Relaxed structures: InSbSe

In InSbSe, a fraction x of the Se atoms was replaced by S. Every composition used one cell of 12 atoms with 4 of these sites, and the atoms and the lattice relaxed.

InSbSe (Pm), relaxed in rev-vdW-DF2 (VASP):
{"group": "Pm", "cell": {"a": 6.85, "b": 4.104, "c": 7.477, "beta": 107.4}, "sites": [["In", "1a", 0.9998, 0, 0.0039], ["In", "1b", 0.5351, 0.5, 0.9804], ["Sb", "1a", 0.7977, 0, 0.6081], ["Sb", "1b", 0.4962, 0.5, 0.5921], ["Se", "1a", 0.4065, 0, 0.1453], ["Se", "1b", 0.9231, 0.5, 0.2053]]}

In4Sb4Se3S (Cm), relaxed in rev-vdW-DF2 (VASP):
{"group": "Cm", "cell": {"a": 13.53, "b": 8.162, "c": 8.415, "beta": 122.62}, "sites": [["In", "2a", 0.4982, 0, 0.9961], ["In", "2a", 0.4998, 0.5, 0.9932], ["In", "4b", 0.2754, 0.246, 0.0176], ["S", "2a", 0.1364, 0, 0.8698], ["Sb", "2a", 0.0952, 0, 0.3918], ["Sb", "2a", 0.0955, 0.5, 0.3938], ["Sb", "4b", 0.4502, 0.2505, 0.4087], ["Se", "2a", 0.1302, 0.5, 0.8508], ["Se", "4b", 0.3583, 0.2497, 0.7908]]}

In4Sb4Se3S (Cm), relaxed in r2SCAN+D3(BJ) (VASP):
{"group": "Cm", "cell": {"a": 13.453, "b": 8.107, "c": 8.5, "beta": 122.14}, "sites": [["In", "2a", 0.0003, 0, 0.9945], ["In", "2a", 0.4989, 0, 0.9968], ["In", "4b", 0.2751, 0.2466, 0.0181], ["S", "2a", 0.1389, 0, 0.8785], ["Sb", "2a", 0.0918, 0, 0.3822], ["Sb", "2a", 0.0919, 0.5, 0.3839], ["Sb", "4b", 0.4482, 0.2505, 0.3991], ["Se", "2a", 0.132, 0.5, 0.8577], ["Se", "4b", 0.3615, 0.2497, 0.8008]]}

In2Sb2SeS (Pm), relaxed in HSE06+D3 (VASP):
{"group": "Pm", "cell": {"a": 6.688, "b": 4.022, "c": 7.604, "beta": 107.48}, "sites": [["In", "1a", 0.0076, 0, 0.0047], ["In", "1b", 0.5322, 0.5, 0.984], ["S", "1a", 0.4014, 0, 0.1202], ["Sb", "1a", 0.7971, 0, 0.6218], ["Sb", "1b", 0.4944, 0.5, 0.6071], ["Se", "1b", 0.9256, 0.5, 0.1974]]}

In2Sb2SeS (Pm), relaxed in rev-vdW-DF2 (VASP):
{"group": "Pm", "cell": {"a": 6.683, "b": 4.058, "c": 7.37, "beta": 107.56}, "sites": [["In", "1a", 0.0071, 0, 0.0068], ["In", "1b", 0.5318, 0.5, 0.9848], ["S", "1a", 0.4061, 0, 0.1348], ["Sb", "1a", 0.7975, 0, 0.6055], ["Sb", "1b", 0.4869, 0.5, 0.5899], ["Se", "1b", 0.9289, 0.5, 0.2134]]}

In2Sb2SeS (Pm), relaxed in r2SCAN+D3(BJ) (VASP):
{"group": "Pm", "cell": {"a": 6.646, "b": 4.033, "c": 7.468, "beta": 107.1}, "sites": [["In", "1a", 0.0069, 0, 0.006], ["In", "1b", 0.5306, 0.5, 0.984], ["S", "1a", 0.4026, 0, 0.1267], ["Sb", "1a", 0.8005, 0, 0.6156], ["Sb", "1b", 0.4929, 0.5, 0.5995], ["Se", "1b", 0.9249, 0.5, 0.2033]]}

In4Sb4SeS3 (Cm), relaxed in rev-vdW-DF2 (VASP):
{"group": "Cm", "cell": {"a": 13.213, "b": 8.065, "c": 8.33, "beta": 122.36}, "sites": [["In", "2a", 0.0225, 0.5, 0.013], ["In", "2a", 0.0238, 0, 0.0155], ["In", "4b", 0.2492, 0.2477, 0.9922], ["S", "2a", 0.114, 0, 0.8088], ["S", "4b", 0.3836, 0.2504, 0.8597], ["Sb", "2a", 0.197, 0.5, 0.4075], ["Sb", "2a", 0.1985, 0, 0.4106], ["Sb", "4b", 0.3477, 0.2507, 0.3934], ["Se", "2a", 0.1066, 0.5, 0.7839]]}

In4Sb4SeS3 (Cm), relaxed in r2SCAN+D3(BJ) (VASP):
{"group": "Cm", "cell": {"a": 13.15, "b": 8.02, "c": 8.414, "beta": 121.97}, "sites": [["In", "2a", 0.0223, 0.5, 0.0136], ["In", "2a", 0.0236, 0, 0.0159], ["In", "4b", 0.2494, 0.2478, 0.9929], ["S", "2a", 0.1168, 0, 0.8176], ["S", "4b", 0.3858, 0.2503, 0.8678], ["Sb", "2a", 0.1955, 0.5, 0.3984], ["Sb", "2a", 0.1967, 0, 0.4012], ["Sb", "4b", 0.3442, 0.2505, 0.3839], ["Se", "2a", 0.1096, 0.5, 0.7939]]}

InSbS (Pm), relaxed in HSE06+D3 (VASP):
{"group": "Pm", "cell": {"a": 6.555, "b": 3.978, "c": 7.538, "beta": 106.41}, "sites": [["In", "1a", 0.0063, 0, 0.007], ["In", "1b", 0.5333, 0.5, 0.9868], ["S", "1a", 0.4039, 0, 0.1318], ["S", "1b", 0.9171, 0.5, 0.1796], ["Sb", "1a", 0.8044, 0, 0.6222], ["Sb", "1b", 0.4934, 0.5, 0.6077]]}

InSbS (Pm), relaxed in rev-vdW-DF2 (VASP):
{"group": "Pm", "cell": {"a": 6.527, "b": 4.01, "c": 7.329, "beta": 106.22}, "sites": [["In", "1a", 0.0053, 0, 0.0086], ["In", "1b", 0.5321, 0.5, 0.9872], ["S", "1a", 0.408, 0, 0.1462], ["S", "1b", 0.9191, 0.5, 0.194], ["Sb", "1a", 0.8072, 0, 0.6072], ["Sb", "1b", 0.4867, 0.5, 0.592]]}

InSbS (Pm), relaxed in r2SCAN+D3(BJ) (VASP):
{"group": "Pm", "cell": {"a": 6.501, "b": 3.989, "c": 7.41, "beta": 105.79}, "sites": [["In", "1a", 0.0051, 0, 0.0079], ["In", "1b", 0.5312, 0.5, 0.9868], ["S", "1a", 0.4044, 0, 0.1382], ["S", "1b", 0.9157, 0.5, 0.1852], ["Sb", "1a", 0.8093, 0, 0.6162], ["Sb", "1b", 0.4927, 0.5, 0.6008]]}
